Relaxed structures: In2Ga4AsSb5

In In2Ga4AsSb5, one Sb atom in 15 (site 3 of 5) was replaced by Se, Sn or Bi. All runs used one cell of 36 atoms, in which the atoms and the lattice relaxed.

In2Ga4AsSb5 (P3m1), relaxed in r2SCAN:
{"group": "P3m1", "cell": {"a": 4.367, "c": 21.712}, "sites": [["As", "1a", 0, 0, 0.9555], ["Ga", "1a", 0, 0, 0.1678], ["Ga", "1a", 0, 0, 0.4956], ["Ga", "1a", 0, 0, 0.8417], ["Ga", "1b", "1/3", "2/3", 0.3318], ["In", "1b", "1/3", "2/3", 0.6704], ["In", "1b", "1/3", "2/3", 0.9957], ["Sb", "1a", 0, 0, 0.2909], ["Sb", "1a", 0, 0, 0.618], ["Sb", "1b", "1/3", "2/3", 0.1271], ["Sb", "1b", "1/3", "2/3", 0.4549], ["Sb", "1b", "1/3", "2/3", 0.8005]]}

In2Ga4AsSb5 (P3m1), relaxed in PBEsol:
{"group": "P3m1", "cell": {"a": 4.354, "c": 21.56}, "sites": [["As", "1a", 0, 0, 0.9562], ["Ga", "1a", 0, 0, 0.1674], ["Ga", "1a", 0, 0, 0.495], ["Ga", "1a", 0, 0, 0.8419], ["Ga", "1b", "1/3", "2/3", 0.3311], ["In", "1b", "1/3", "2/3", 0.671], ["In", "1b", "1/3", "2/3", 0.9958], ["Sb", "1a", 0, 0, 0.2909], ["Sb", "1a", 0, 0, 0.6178], ["Sb", "1b", "1/3", "2/3", 0.1272], ["Sb", "1b", "1/3", "2/3", 0.4546], ["Sb", "1b", "1/3", "2/3", 0.801]]}

In2Ga4AsSb5 (P3m1), relaxed in r2SCAN+D3(BJ)-ATM:
{"group": "P3m1", "cell": {"a": 4.346, "c": 21.589}, "sites": [["As", "1a", 0, 0, 0.9554], ["Ga", "1a", 0, 0, 0.1679], ["Ga", "1a", 0, 0, 0.4956], ["Ga", "1a", 0, 0, 0.8414], ["Ga", "1b", "1/3", "2/3", 0.3319], ["In", "1b", "1/3", "2/3", 0.6702], ["In", "1b", "1/3", "2/3", 0.9958], ["Sb", "1a", 0, 0, 0.291], ["Sb", "1a", 0, 0, 0.618], ["Sb", "1b", "1/3", "2/3", 0.1271], ["Sb", "1b", "1/3", "2/3", 0.455], ["Sb", "1b", "1/3", "2/3", 0.8004]]}

Se substituting for Sb (site 3 of 5) in In2Ga4AsSb5 (P3m1), 1 in 15, relaxed in r2SCAN:
{"group": "P31m", "cell": {"a": 7.573, "c": 21.562}, "sites": [["As", "1a", 0, 0, 0.9571], ["As", "2b", "1/3", "2/3", 0.9546], ["Ga", "1a", 0, 0, 0.1673], ["Ga", "1a", 0, 0, 0.4951], ["Ga", "1a", 0, 0, 0.8432], ["Ga", "2b", "1/3", "2/3", 0.1682], ["Ga", "2b", "1/3", "2/3", 0.4941], ["Ga", "2b", "1/3", "2/3", 0.8401], ["Ga", "3c", 0, 0.6674, 0.3316], ["In", "3c", 0, 0.6651, 0.9951], ["In", "3c", 0, 0.6736, 0.6703], ["Sb", "1a", 0, 0, 0.2914], ["Sb", "2b", "1/3", "2/3", 0.2922], ["Sb", "2b", "1/3", "2/3", 0.6175], ["Sb", "3c", 0, 0.6658, 0.1274], ["Sb", "3c", 0, 0.6665, 0.4561], ["Sb", "3c", 0, 0.6698, 0.8009], ["Se", "1a", 0, 0, 0.6176]]}

Se substituting for Sb (site 3 of 5) in In2Ga4AsSb5 (P3m1), 1 in 15, relaxed in PBEsol:
{"group": "P31m", "cell": {"a": 7.544, "c": 21.439}, "sites": [["As", "1a", 0, 0, 0.9577], ["As", "2b", "1/3", "2/3", 0.9547], ["Ga", "1a", 0, 0, 0.1669], ["Ga", "1a", 0, 0, 0.4956], ["Ga", "1a", 0, 0, 0.8433], ["Ga", "2b", "1/3", "2/3", 0.1682], ["Ga", "2b", "1/3", "2/3", 0.4939], ["Ga", "2b", "1/3", "2/3", 0.8397], ["Ga", "3c", 0, 0.6677, 0.3315], ["In", "3c", 0, 0.6649, 0.9951], ["In", "3c", 0, 0.674, 0.6702], ["Sb", "1a", 0, 0, 0.2913], ["Sb", "2b", "1/3", "2/3", 0.2924], ["Sb", "2b", "1/3", "2/3", 0.6175], ["Sb", "3c", 0, 0.6656, 0.1274], ["Sb", "3c", 0, 0.6668, 0.4561], ["Sb", "3c", 0, 0.6699, 0.8009], ["Se", "1a", 0, 0, 0.6176]]}

Se substituting for Sb (site 3 of 5) in In2Ga4AsSb5 (P3m1), 1 in 15, relaxed in r2SCAN+D3(BJ)-ATM:
{"group": "P31m", "cell": {"a": 7.541, "c": 21.468}, "sites": [["As", "1a", 0, 0, 0.9573], ["As", "2b", "1/3", "2/3", 0.9546], ["Ga", "1a", 0, 0, 0.1672], ["Ga", "1a", 0, 0, 0.4951], ["Ga", "1a", 0, 0, 0.8433], ["Ga", "2b", "1/3", "2/3", 0.1683], ["Ga", "2b", "1/3", "2/3", 0.494], ["Ga", "2b", "1/3", "2/3", 0.84], ["Ga", "3c", 0, 0.6675, 0.3316], ["In", "3c", 0, 0.665, 0.9952], ["In", "3c", 0, 0.6739, 0.6702], ["Sb", "1a", 0, 0, 0.2914], ["Sb", "2b", "1/3", "2/3", 0.2923], ["Sb", "2b", "1/3", "2/3", 0.6174], ["Sb", "3c", 0, 0.6658, 0.1275], ["Sb", "3c", 0, 0.6667, 0.4561], ["Sb", "3c", 0, 0.6698, 0.8009], ["Se", "1a", 0, 0, 0.6173]]}

Sn substituting for Sb (site 3 of 5) in In2Ga4AsSb5 (P3m1), 1 in 15, spin-polarized, relaxed in r2SCAN:
{"group": "P31m", "cell": {"a": 7.535, "c": 21.759}, "sites": [["As", "1a", 0, 0, 0.9551], ["As", "2b", "1/3", "2/3", 0.956], ["Ga", "1a", 0, 0, 0.1686], ["Ga", "1a", 0, 0, 0.4958], ["Ga", "1a", 0, 0, 0.8414], ["Ga", "2b", "1/3", "2/3", 0.1677], ["Ga", "2b", "1/3", "2/3", 0.4954], ["Ga", "2b", "1/3", "2/3", 0.8426], ["Ga", "3c", 0, 0.6654, 0.3315], ["In", "3c", 0, 0.6673, 0.9964], ["In", "3c", 0, 0.673, 0.6712], ["Sb", "1a", 0, 0, 0.2911], ["Sb", "2b", "1/3", "2/3", 0.2901], ["Sb", "2b", "1/3", "2/3", 0.6178], ["Sb", "3c", 0, 0.6651, 0.8008], ["Sb", "3c", 0, 0.667, 0.454], ["Sb", "3c", 0, 0.6672, 0.1271], ["Sn", "1a", 0, 0, 0.6154]]}

Sn substituting for Sb (site 3 of 5) in In2Ga4AsSb5 (P3m1), 1 in 15, spin-polarized, relaxed in PBEsol:
{"group": "P31m", "cell": {"a": 7.506, "c": 21.695}, "sites": [["As", "1a", 0, 0, 0.9553], ["As", "2b", "1/3", "2/3", 0.9563], ["Ga", "1a", 0, 0, 0.1685], ["Ga", "1a", 0, 0, 0.4951], ["Ga", "1a", 0, 0, 0.8416], ["Ga", "2b", "1/3", "2/3", 0.1674], ["Ga", "2b", "1/3", "2/3", 0.4955], ["Ga", "2b", "1/3", "2/3", 0.8428], ["Ga", "3c", 0, 0.6652, 0.3313], ["In", "3c", 0, 0.6674, 0.9964], ["In", "3c", 0, 0.6734, 0.6717], ["Sb", "1a", 0, 0, 0.2911], ["Sb", "2b", "1/3", "2/3", 0.2899], ["Sb", "2b", "1/3", "2/3", 0.6179], ["Sb", "3c", 0, 0.6652, 0.801], ["Sb", "3c", 0, 0.6666, 0.4539], ["Sb", "3c", 0, 0.6673, 0.1269], ["Sn", "1a", 0, 0, 0.6148]]}

Sn substituting for Sb (site 3 of 5) in In2Ga4AsSb5 (P3m1), 1 in 15, spin-polarized, relaxed in r2SCAN+D3(BJ)-ATM:
{"group": "P31m", "cell": {"a": 7.501, "c": 21.675}, "sites": [["As", "1a", 0, 0, 0.9551], ["As", "2b", "1/3", "2/3", 0.9561], ["Ga", "1a", 0, 0, 0.1686], ["Ga", "1a", 0, 0, 0.4956], ["Ga", "1a", 0, 0, 0.8415], ["Ga", "2b", "1/3", "2/3", 0.1677], ["Ga", "2b", "1/3", "2/3", 0.4954], ["Ga", "2b", "1/3", "2/3", 0.8426], ["Ga", "3c", 0, 0.6654, 0.3315], ["In", "3c", 0, 0.6674, 0.9965], ["In", "3c", 0, 0.6732, 0.6713], ["Sb", "1a", 0, 0, 0.2911], ["Sb", "2b", "1/3", "2/3", 0.2901], ["Sb", "2b", "1/3", "2/3", 0.6177], ["Sb", "3c", 0, 0.6652, 0.8008], ["Sb", "3c", 0, 0.6669, 0.4539], ["Sb", "3c", 0, 0.6672, 0.1271], ["Sn", "1a", 0, 0, 0.6151]]}

Bi substituting for Sb (site 3 of 5) in In2Ga4AsSb5 (P3m1), 1 in 15, relaxed in r2SCAN:
{"group": "P31m", "cell": {"a": 7.571, "c": 21.767}, "sites": [["As", "1a", 0, 0, 0.9552], ["As", "2b", "1/3", "2/3", 0.9563], ["Bi", "1a", 0, 0, 0.6179], ["Ga", "1a", 0, 0, 0.168], ["Ga", "1a", 0, 0, 0.4926], ["Ga", "1a", 0, 0, 0.8415], ["Ga", "2b", "1/3", "2/3", 0.1674], ["Ga", "2b", "1/3", "2/3", 0.4952], ["Ga", "2b", "1/3", "2/3", 0.8429], ["Ga", "3c", 0, 0.6658, 0.3311], ["In", "3c", 0, 0.6604, 0.6717], ["In", "3c", 0, 0.6673, 0.9961], ["Sb", "1a", 0, 0, 0.2909], ["Sb", "2b", "1/3", "2/3", 0.2902], ["Sb", "2b", "1/3", "2/3", 0.6176], ["Sb", "3c", 0, 0.6654, 0.8014], ["Sb", "3c", 0, 0.6654, 0.454], ["Sb", "3c", 0, 0.6671, 0.127]]}

Bi substituting for Sb (site 3 of 5) in In2Ga4AsSb5 (P3m1), 1 in 15, relaxed in PBEsol:
{"group": "P31m", "cell": {"a": 7.551, "c": 21.616}, "sites": [["As", "1a", 0, 0, 0.956], ["As", "2b", "1/3", "2/3", 0.9571], ["Bi", "1a", 0, 0, 0.6173], ["Ga", "1a", 0, 0, 0.1678], ["Ga", "1a", 0, 0, 0.4913], ["Ga", "1a", 0, 0, 0.8418], ["Ga", "2b", "1/3", "2/3", 0.1669], ["Ga", "2b", "1/3", "2/3", 0.4945], ["Ga", "2b", "1/3", "2/3", 0.8433], ["Ga", "3c", 0, 0.6657, 0.3302], ["In", "3c", 0, 0.6604, 0.6724], ["In", "3c", 0, 0.6674, 0.9962], ["Sb", "1a", 0, 0, 0.2911], ["Sb", "2b", "1/3", "2/3", 0.2901], ["Sb", "2b", "1/3", "2/3", 0.6174], ["Sb", "3c", 0, 0.6651, 0.4537], ["Sb", "3c", 0, 0.6654, 0.802], ["Sb", "3c", 0, 0.6672, 0.1273]]}

Bi substituting for Sb (site 3 of 5) in In2Ga4AsSb5 (P3m1), 1 in 15, relaxed in r2SCAN+D3(BJ)-ATM:
{"group": "P31m", "cell": {"a": 7.538, "c": 21.678}, "sites": [["As", "1a", 0, 0, 0.9553], ["As", "2b", "1/3", "2/3", 0.9564], ["Bi", "1a", 0, 0, 0.6177], ["Ga", "1a", 0, 0, 0.1681], ["Ga", "1a", 0, 0, 0.4925], ["Ga", "1a", 0, 0, 0.8416], ["Ga", "2b", "1/3", "2/3", 0.1674], ["Ga", "2b", "1/3", "2/3", 0.4952], ["Ga", "2b", "1/3", "2/3", 0.843], ["Ga", "3c", 0, 0.6658, 0.331], ["In", "3c", 0, 0.6603, 0.6718], ["In", "3c", 0, 0.6674, 0.9961], ["Sb", "1a", 0, 0, 0.2909], ["Sb", "2b", "1/3", "2/3", 0.2902], ["Sb", "2b", "1/3", "2/3", 0.6174], ["Sb", "3c", 0, 0.6654, 0.454], ["Sb", "3c", 0, 0.6654, 0.8015], ["Sb", "3c", 0, 0.6672, 0.127]]}
